Relaxed structures: PbSnSSe

In PbSnSSe, one Sn atom in 8 was replaced by Al or Ge. All runs used one cell of 32 atoms, in which the atoms and the lattice relaxed.

PbSnSSe (R-3m), relaxed in PBEsol:
{"group": "R-3m", "cell": {"a": 4.183, "c": 41.008}, "sites": [["Pb", "3a", 0, 0, 0], ["Pb", "3b", 0, 0, 0.5], ["S", "6c", 0, 0, 0.1252], ["Se", "6c", 0, 0, 0.3781], ["Sn", "6c", 0, 0, 0.2467]]}

PbSnSSe (R-3m), relaxed in r2SCAN+rVV10:
{"group": "R-3m", "cell": {"a": 4.21, "c": 41.282}, "sites": [["Pb", "3a", 0, 0, 0], ["Pb", "3b", 0, 0, 0.5], ["S", "6c", 0, 0, 0.1252], ["Se", "6c", 0, 0, 0.378], ["Sn", "6c", 0, 0, 0.2468]]}

Al substituting for Sn in PbSnSSe (R-3m), 1 in 8, relaxed in r2SCAN:
{"group": "R3m", "cell": {"a": 8.474, "c": 41.209}, "sites": [["Al", "3a", 0, 0, 0.2401], ["Pb", "3a", 0, 0, 0.4985], ["Pb", "3a", 0, 0, 0.998], ["Pb", "9b", 0.0019, 0.501, 0.9993], ["Pb", "9b", 0.1693, 0.3386, 0.8345], ["S", "3a", 0, 0, 0.1256], ["S", "3a", 0, 0, 0.8759], ["S", "9b", 0.0211, 0.5106, 0.1268], ["S", "9b", 0.052, 0.526, 0.8795], ["Se", "3a", 0, 0, 0.378], ["Se", "3a", 0, 0, 0.6224], ["Se", "9b", 0.0025, 0.5012, 0.3772], ["Se", "9b", 0.1756, 0.3512, 0.9517], ["Sn", "3a", 0, 0, 0.749], ["Sn", "9b", 0.1685, 0.3371, 0.0872], ["Sn", "9b", 0.1696, 0.3391, 0.5811]]}

Al substituting for Sn in PbSnSSe (R-3m), 1 in 8, relaxed in PBEsol:
{"group": "R3m", "cell": {"a": 8.335, "c": 40.806}, "sites": [["Al", "3a", 0, 0, 0.7562], ["Pb", "3a", 0, 0, 0.0011], ["Pb", "3a", 0, 0, 0.5014], ["Pb", "9b", 0.0044, 0.5022, 0.4987], ["Pb", "9b", 0.1682, 0.3363, 0.3342], ["S", "3a", 0, 0, 0.1251], ["S", "3a", 0, 0, 0.8752], ["S", "9b", 0.1727, 0.3455, 0.2067], ["S", "9b", 0.19, 0.3801, 0.4536], ["Se", "3a", 0, 0, 0.3783], ["Se", "3a", 0, 0, 0.6222], ["Se", "9b", 0.0013, 0.5007, 0.6226], ["Se", "9b", 0.0262, 0.5131, 0.3821], ["Sn", "3a", 0, 0, 0.248], ["Sn", "9b", 0, 0.5, 0.2466], ["Sn", "9b", 0.0018, 0.5009, 0.753]]}

Al substituting for Sn in PbSnSSe (R-3m), 1 in 8, relaxed in r2SCAN+rVV10:
{"group": "R3m", "cell": {"a": 8.408, "c": 40.971}, "sites": [["Al", "3a", 0, 0, 0.7576], ["Pb", "3a", 0, 0, 0.0009], ["Pb", "3a", 0, 0, 0.501], ["Pb", "9b", 0.0045, 0.5023, 0.4987], ["Pb", "9b", 0.1682, 0.3364, 0.3342], ["S", "3a", 0, 0, 0.1247], ["S", "3a", 0, 0, 0.8751], ["S", "9b", 0.1756, 0.3512, 0.2066], ["S", "9b", 0.192, 0.384, 0.4538], ["Se", "3a", 0, 0, 0.3781], ["Se", "3a", 0, 0, 0.6223], ["Se", "9b", 0.0233, 0.5117, 0.3821], ["Se", "9b", 0.167, 0.334, 0.9561], ["Sn", "3a", 0, 0, 0.2493], ["Sn", "9b", 0.0018, 0.5009, 0.2463], ["Sn", "9b", 0.0031, 0.5015, 0.7527]]}

Ge substituting for Sn in PbSnSSe (R-3m), 1 in 8, relaxed in r2SCAN (doubtful: the cells may differ in a second way, such as a distortion that only some of them made, so their differences needn't come from the stated change):
{"group": "R3m", "cell": {"a": 8.542, "c": 41.235}, "sites": [["Ge", "3a", 0, 0, 0.2384], ["Pb", "3a", 0, 0, 0.5005], ["Pb", "3a", 0, 0, 0.9978], ["Pb", "9b", 0.1693, 0.3386, 0.3329], ["Pb", "9b", 0.171, 0.342, 0.833], ["S", "3a", 0, 0, 0.127], ["S", "3a", 0, 0, 0.8779], ["S", "9b", 0.0289, 0.5144, 0.1261], ["S", "9b", 0.0395, 0.5198, 0.875], ["Se", "3a", 0, 0, 0.3788], ["Se", "3a", 0, 0, 0.6238], ["Se", "9b", 0.012, 0.506, 0.6217], ["Se", "9b", 0.0135, 0.5067, 0.378], ["Sn", "3a", 0, 0, 0.7488], ["Sn", "9b", 0.1733, 0.3465, 0.0874], ["Sn", "9b", 0.1742, 0.3484, 0.5815]]}

Ge substituting for Sn in PbSnSSe (R-3m), 1 in 8, relaxed in PBEsol:
{"group": "R3m", "cell": {"a": 8.348, "c": 40.876}, "sites": [["Ge", "3a", 0, 0, 0.7572], ["Pb", "3a", 0, 0, 0.0027], ["Pb", "3a", 0, 0, 0.4999], ["Pb", "9b", 0.0021, 0.5011, 0.4999], ["Pb", "9b", 0.1673, 0.3345, 0.3342], ["S", "3a", 0, 0, 0.1244], ["S", "3a", 0, 0, 0.8744], ["S", "9b", 0.1719, 0.3437, 0.2068], ["S", "9b", 0.178, 0.3561, 0.4565], ["Se", "3a", 0, 0, 0.3778], ["Se", "3a", 0, 0, 0.6218], ["Se", "9b", 0.0025, 0.5013, 0.3788], ["Se", "9b", 0.168, 0.336, 0.955], ["Sn", "3a", 0, 0, 0.2483], ["Sn", "9b", 0.0013, 0.5006, 0.2468], ["Sn", "9b", 0.003, 0.5015, 0.7531]]}

Ge substituting for Sn in PbSnSSe (R-3m), 1 in 8, relaxed in r2SCAN+rVV10 (doubtful: the cells may differ in a second way, such as a distortion that only some of them made, so their differences needn't come from the stated change):
{"group": "R3m", "cell": {"a": 8.454, "c": 41.04}, "sites": [["Ge", "3a", 0, 0, 0.76], ["Pb", "3a", 0, 0, 0.0025], ["Pb", "3a", 0, 0, 0.4996], ["Pb", "9b", 0.001, 0.5005, 0.001], ["Pb", "9b", 0.0041, 0.5021, 0.5005], ["S", "3a", 0, 0, 0.1232], ["S", "3a", 0, 0, 0.8736], ["S", "9b", 0.1773, 0.3547, 0.2067], ["S", "9b", 0.1834, 0.3669, 0.4571], ["Se", "3a", 0, 0, 0.377], ["Se", "3a", 0, 0, 0.6215], ["Se", "9b", 0.1701, 0.3402, 0.7116], ["Se", "9b", 0.1712, 0.3424, 0.9548], ["Sn", "3a", 0, 0, 0.2499], ["Sn", "9b", 0.0064, 0.5032, 0.2466], ["Sn", "9b", 0.0084, 0.5042, 0.7527]]}
